Relaxed structures: IrSn2

The amount of Pt in IrSn2 was varied, by putting it in place of one Ir atom in cells of 24 and 12 atoms. In each cell the atoms and the lattice relaxed.

IrSn2 (Fm-3m), relaxed in PBE (Quantum ESPRESSO):
{"group": "Fm-3m", "cell": {"a": 6.439}, "sites": [["Ir", "4a", 0, 0, 0], ["Sn", "8c", 0.25, 0.25, 0.25]]}

Pt substituting for Ir in IrSn2 (Fm-3m), 12.5% Pt, relaxed in PBE (Quantum ESPRESSO):
{"group": "Fm-3m", "cell": {"a": 12.908}, "sites": [["Ir", "4b", 0, 0, 0.5], ["Ir", "24d", 0, 0.25, 0.25], ["Pt", "4a", 0, 0, 0], ["Sn", "32f", 0.1247, 0.1247, 0.3753], ["Sn", "32f", 0.1266, 0.1266, 0.1266]]}

Pt substituting for Ir in IrSn2 (Fm-3m), 25% Pt, relaxed in PBE (Quantum ESPRESSO):
{"group": "Pm-3m", "cell": {"a": 6.461}, "sites": [["Ir", "3c", 0, 0.5, 0.5], ["Pt", "1a", 0, 0, 0], ["Sn", "8g", 0.2523, 0.2523, 0.2523]]}
